Relaxed structures: TiNbRu2

Films of TiNbRu2 with (110) faces were cut to different thicknesses. Each has the bulk's composition, and bare surfaces. The in-plane lattice was held at the bulk's, and all atoms relaxed.

The (110) surface of TiNbRu2 (Fm-3m), 4.4 Å film, relaxed in PBE (VASP):
8
Lattice="4.4231 0 0 0 6.2552 0 0 0 15.2115" pbc="T T F"
Nb 2.212 0 6.524
Ti 2.212 3.128 6.516
Ru 0 1.562 6.667
Ru 0 4.693 6.667
Ru 2.212 1.565 8.544
Ru 2.212 4.69 8.544
Ti 0 0 8.695
Nb 0 3.128 8.687

The (110) surface of TiNbRu2 (Fm-3m), 6.6 Å film, relaxed in PBE (VASP):
12
Lattice="4.4231 0 0 0 6.2552 0 0 0 17.4231" pbc="T T F"
Nb 2.212 0 6.469
Ti 2.212 3.128 6.453
Ru 0 1.551 6.652
Ru 0 4.704 6.652
Ti 0 0 8.712
Ru 2.212 1.561 8.712
Nb 0 3.128 8.712
Ru 2.212 4.694 8.712
Ru 0 1.551 10.771
Ru 0 4.704 10.771
Nb 2.212 0 10.954
Ti 2.212 3.128 10.97

The (110) surface of TiNbRu2 (Fm-3m), 8.8 Å film, relaxed in PBE (VASP):
16
Lattice="4.4231 0 0 0 6.2552 0 0 0 19.6346" pbc="T T F"
Nb 2.212 0 6.436
Ti 2.212 3.128 6.435
Ru 0 1.55 6.669
Ru 0 4.705 6.669
Ti 0 0 8.662
Ru 2.212 1.561 8.694
Nb 0 3.128 8.687
Ru 2.212 4.694 8.694
Nb 2.212 0 10.948
Ru 0 1.566 10.941
Ru 0 4.689 10.941
Ti 2.212 3.128 10.973
Ru 2.212 1.578 12.965
Ru 2.212 4.677 12.965
Ti 0 0 13.2
Nb 0 3.128 13.199
